Tetragonal Au2In3Sn from first principles

The starting structure is that of AuIn2 (Fm-3m), with 1/4 of the In replaced by Sn in one ordered arrangement.

Method
r2SCAN: meta-GGA DFT (our DFT code), gave the structure
HSE06: hybrid DFT (our DFT code), relaxed for itself

Computing times, on virtual CPUs of a shared AMD EPYC server
Method | k-points | One run
r2SCAN (our DFT code) | 8×8×5 | 63 s on 1 CPU
r2SCAN-L (VASP) | 8×8×5 | not given
r2SCAN+SOC (our DFT code) | 8×8×5 | 2.3 min on 1 CPU
HSE06 (our DFT code) | 7×7×4 | 66 s on 4 CPUs
HISS (our DFT code) | 7×7×4 | 77 s on 4 CPUs
One run is the wall time to compute the 6-atom cell from scratch, at fixed geometry with those k-points, plus any analysis of its bands, orbitals and charges, which differs between methods.

The plasma energy is the unscreened one, from the bands' slopes on the Fermi surface, which was sampled on a fine grid of its own, and not on the k-mesh. It is not the plasmon's energy, which is shifted by transitions between bands. Among metals that have been measured, Drude fits to optical data mostly come within 10% of such values for simple and noble metals. They are up to about 40% lower for transition metals and their compounds, and lower still for strongly correlated ones. The mean over directions is a root mean square. Spin-orbit coupling can matter with Au: in tests on metals with 5d elements, it lowered the plasma energy by 5% typically and 17% at most. The resistivity is only the part that phonons cause in a perfect, ordered crystal, by the Boltzmann equation with harmonic phonons and no thermal expansion. In tests, half of 74 compounds measured 1.1 to 2 times r2SCAN's value, or 1.2 to 2.1 times PBEsol's, in part from their defects. A quarter measured more, carbides often several times as much, and a few about a third less than was computed. Spin-orbit coupling is left out, and can matter with Au: in tests with Ta, W, Re, Ir and Pt, leaving it out put the resistivity 4 to 36% low. The mean over directions is the inverse of the mean conductivity, and is near a polycrystal's value. HSE06 tends to make a metal's bands too wide and its moments too large, so a GGA is often nearer to measurement.

Properties
Method | Formation energy (eV/atom) | Volume per atom (Å³) | Resistivity from phonons at 300 K (mean over directions), in μΩ cm | Drude plasma energy (mean over directions), in eV
r2SCAN | −0.257 | 24.04 | 12.9 | 6.25
HSE06 | −0.231 | 24.18 | n/a | n/a

It has no band gap in r2SCAN. It has none in HSE06 or HISS either.

Stability
At 0 K, r2SCAN finds no imaginary vibration in a supercell of 108 atoms.

Structure
The crystal is tetragonal (P-4m2). Its primitive cell in JSON:
{"lattice_angstrom": [[4.6584, 0.0, 0.0], [0.0, 4.6584, 0.0], [0.0, 0.0, 6.6474]], "species": ["In", "In", "In", "Sn", "Au", "Au"], "fractional": [[0.0, 0.0, 0.5], [0.0, 0.0, 0.0], [0.5, 0.5, 0.0], [0.5, 0.5, 0.5], [0.5, 0.0, 0.7521], [0.0, 0.5, 0.2479]]}